Relaxed structures: HfTa2ZrSi4

Biaxial strain was applied to HfTa2ZrSi4 in the (001) plane. Positive strain is tensile. Indices refer to the conventional cell of the ordered crystal (Pmm2). On the hexagonal axes of the simpler crystal in which Zr and Hf aren't told apart, (001) is of the type {10-10}. The atoms and the rest of the lattice relaxed, so that the only stress is the imposed one.

HfTa2ZrSi4 (Pmm2), relaxed in r2SCAN (VASP):
{"group": "Pmm2", "cell": {"a": 3.041, "b": 8.506, "c": 5.22}, "sites": [["Hf", "1c", 0.5, 0, 0.4678], ["Si", "2g", 0, 0.2584, 0.6306], ["Si", "2h", 0.5, 0.2594, 0.1363], ["Ta", "1b", 0, 0.5, 0.9674], ["Ta", "1d", 0.5, 0.5, 0.4687], ["Zr", "1a", 0, 0, 0.9682]]}

HfTa2ZrSi4 (Pmm2), relaxed in rev-vdW-DF2 (CP2K):
{"group": "Pmm2", "cell": {"a": 3.065, "b": 8.502, "c": 5.233}, "sites": [["Hf", "1c", 0.5, 0, 0.4688], ["Si", "2g", 0, 0.2587, 0.6303], ["Si", "2h", 0.5, 0.2597, 0.1351], ["Ta", "1b", 0, 0.5, 0.9679], ["Ta", "1d", 0.5, 0.5, 0.4694], ["Zr", "1a", 0, 0, 0.9691]]}

HfTa2ZrSi4 (Pmm2), -2% biaxial strain in the (001) plane, relaxed in r2SCAN (VASP):
{"group": "Pmm2", "cell": {"a": 2.98, "b": 8.336, "c": 5.441}, "sites": [["Hf", "1c", 0.5, 0, 0.462], ["Si", "2g", 0, 0.2588, 0.6361], ["Si", "2h", 0.5, 0.26, 0.1415], ["Ta", "1b", 0, 0.5, 0.9624], ["Ta", "1d", 0.5, 0.5, 0.4635], ["Zr", "1a", 0, 0, 0.9629]]}

HfTa2ZrSi4 (Pmm2), -2% biaxial strain in the (001) plane, relaxed in PBE (VASP):
{"group": "Pmm2", "cell": {"a": 2.985, "b": 8.38, "c": 5.447}, "sites": [["Hf", "1c", 0.5, 0, 0.462], ["Si", "2g", 0, 0.2586, 0.6366], ["Si", "2h", 0.5, 0.2594, 0.1407], ["Ta", "1b", 0, 0.5, 0.9629], ["Ta", "1d", 0.5, 0.5, 0.4637], ["Zr", "1a", 0, 0, 0.9628]]}

HfTa2ZrSi4 (Pmm2), -2% biaxial strain in the (001) plane, relaxed in rev-vdW-DF2 (CP2K):
{"group": "Pmm2", "cell": {"a": 2.999, "b": 8.336, "c": 5.468}, "sites": [["Hf", "1c", 0.5, 0, 0.4614], ["Si", "2g", 0, 0.259, 0.6366], ["Si", "2h", 0.5, 0.2603, 0.1412], ["Ta", "1b", 0, 0.5, 0.9625], ["Ta", "1d", 0.5, 0.5, 0.4637], ["Zr", "1a", 0, 0, 0.9627]]}

HfTa2ZrSi4 (Pmm2), -1% biaxial strain in the (001) plane, relaxed in r2SCAN (VASP):
{"group": "Pmm2", "cell": {"a": 3.011, "b": 8.421, "c": 5.305}, "sites": [["Hf", "1c", 0.5, 0, 0.4653], ["Si", "2g", 0, 0.2582, 0.6327], ["Si", "2h", 0.5, 0.2593, 0.1383], ["Ta", "1b", 0, 0.5, 0.9657], ["Ta", "1d", 0.5, 0.5, 0.467], ["Zr", "1a", 0, 0, 0.9659]]}

HfTa2ZrSi4 (Pmm2), -1% biaxial strain in the (001) plane, relaxed in PBE (VASP):
{"group": "Pmm2", "cell": {"a": 3.016, "b": 8.466, "c": 5.322}, "sites": [["Hf", "1c", 0.5, 0, 0.4652], ["Si", "2g", 0, 0.2581, 0.6338], ["Si", "2h", 0.5, 0.2589, 0.1375], ["Ta", "1b", 0, 0.5, 0.9658], ["Ta", "1d", 0.5, 0.5, 0.4667], ["Zr", "1a", 0, 0, 0.9657]]}

HfTa2ZrSi4 (Pmm2), -1% biaxial strain in the (001) plane, relaxed in rev-vdW-DF2 (CP2K):
{"group": "Pmm2", "cell": {"a": 3.029, "b": 8.421, "c": 5.332}, "sites": [["Hf", "1c", 0.5, 0, 0.4651], ["Si", "2g", 0, 0.2585, 0.6332], ["Si", "2h", 0.5, 0.2597, 0.138], ["Ta", "1b", 0, 0.5, 0.9657], ["Ta", "1d", 0.5, 0.5, 0.4671], ["Zr", "1a", 0, 0, 0.9659]]}

HfTa2ZrSi4 (Pmm2), +1% biaxial strain in the (001) plane, relaxed in r2SCAN (VASP):
{"group": "Pmm2", "cell": {"a": 3.072, "b": 8.592, "c": 5.152}, "sites": [["Hf", "1c", 0.5, 0, 0.4699], ["Si", "2g", 0, 0.2589, 0.6287], ["Si", "2h", 0.5, 0.2598, 0.1346], ["Ta", "1b", 0, 0.5, 0.9689], ["Ta", "1d", 0.5, 0.5, 0.4703], ["Zr", "1a", 0, 0, 0.9702]]}

HfTa2ZrSi4 (Pmm2), +1% biaxial strain in the (001) plane, relaxed in PBE (VASP):
{"group": "Pmm2", "cell": {"a": 3.077, "b": 8.637, "c": 5.177}, "sites": [["Hf", "1c", 0.5, 0, 0.4695], ["Si", "2g", 0, 0.2588, 0.6301], ["Si", "2h", 0.5, 0.2594, 0.134], ["Ta", "1b", 0, 0.5, 0.9686], ["Ta", "1d", 0.5, 0.5, 0.4697], ["Zr", "1a", 0, 0, 0.9698]]}

HfTa2ZrSi4 (Pmm2), +1% biaxial strain in the (001) plane, relaxed in rev-vdW-DF2 (CP2K):
{"group": "Pmm2", "cell": {"a": 3.091, "b": 8.591, "c": 5.167}, "sites": [["Hf", "1c", 0.5, 0, 0.4704], ["Si", "2g", 0, 0.2592, 0.6286], ["Si", "2h", 0.5, 0.2601, 0.1335], ["Ta", "1b", 0, 0.5, 0.9695], ["Ta", "1d", 0.5, 0.5, 0.4709], ["Zr", "1a", 0, 0, 0.9708]]}

HfTa2ZrSi4 (Pmm2), +2% biaxial strain in the (001) plane, relaxed in r2SCAN (VASP):
{"group": "Pmm2", "cell": {"a": 3.102, "b": 8.677, "c": 5.097}, "sites": [["Hf", "1c", 0.5, 0, 0.4713], ["Si", "2g", 0, 0.2596, 0.6272], ["Si", "2h", 0.5, 0.2605, 0.1335], ["Ta", "1b", 0, 0.5, 0.9702], ["Ta", "1d", 0.5, 0.5, 0.4717], ["Zr", "1a", 0, 0, 0.9715]]}

HfTa2ZrSi4 (Pmm2), +2% biaxial strain in the (001) plane, relaxed in PBE (VASP):
{"group": "Pmm2", "cell": {"a": 3.107, "b": 8.723, "c": 5.118}, "sites": [["Hf", "1c", 0.5, 0, 0.4712], ["Si", "2g", 0, 0.2595, 0.6285], ["Si", "2h", 0.5, 0.26, 0.1327], ["Ta", "1b", 0, 0.5, 0.97], ["Ta", "1d", 0.5, 0.5, 0.471], ["Zr", "1a", 0, 0, 0.9713]]}

HfTa2ZrSi4 (Pmm2), +2% biaxial strain in the (001) plane, relaxed in rev-vdW-DF2 (CP2K):
{"group": "Pmm2", "cell": {"a": 3.121, "b": 8.676, "c": 5.104}, "sites": [["Hf", "1c", 0.5, 0, 0.4721], ["Si", "2g", 0, 0.2599, 0.627], ["Si", "2h", 0.5, 0.2606, 0.1321], ["Ta", "1b", 0, 0.5, 0.971], ["Ta", "1d", 0.5, 0.5, 0.4724], ["Zr", "1a", 0, 0, 0.9724]]}

HfTa2ZrSi4 (Pmm2), +2% biaxial strain in the (001) plane, other dimensions held, relaxed in r2SCAN (VASP):
{"group": "Pmm2", "cell": {"a": 3.102, "b": 8.677, "c": 5.219}, "sites": [["Hf", "1c", 0.5, 0, 0.4693], ["Si", "2g", 0, 0.2596, 0.6289], ["Si", "2h", 0.5, 0.2606, 0.1354], ["Ta", "1b", 0, 0.5, 0.9684], ["Ta", "1d", 0.5, 0.5, 0.47], ["Zr", "1a", 0, 0, 0.9696]]}

HfTa2ZrSi4 (Pmm2), +2% biaxial strain in the (001) plane, other dimensions held, relaxed in PBE (VASP):
{"group": "Pmm2", "cell": {"a": 3.107, "b": 8.723, "c": 5.241}, "sites": [["Hf", "1c", 0.5, 0, 0.469], ["Si", "2g", 0, 0.2595, 0.6304], ["Si", "2h", 0.5, 0.2601, 0.1347], ["Ta", "1b", 0, 0.5, 0.9683], ["Ta", "1d", 0.5, 0.5, 0.4694], ["Zr", "1a", 0, 0, 0.9693]]}

HfTa2ZrSi4 (Pmm2), +2% biaxial strain in the (001) plane, other dimensions held, relaxed in rev-vdW-DF2 (CP2K):
{"group": "Pmm2", "cell": {"a": 3.121, "b": 8.676, "c": 5.239}, "sites": [["Hf", "1c", 0.5, 0, 0.4697], ["Si", "2g", 0, 0.26, 0.6291], ["Si", "2h", 0.5, 0.2609, 0.1342], ["Ta", "1b", 0, 0.5, 0.969], ["Ta", "1d", 0.5, 0.5, 0.4706], ["Zr", "1a", 0, 0, 0.97]]}
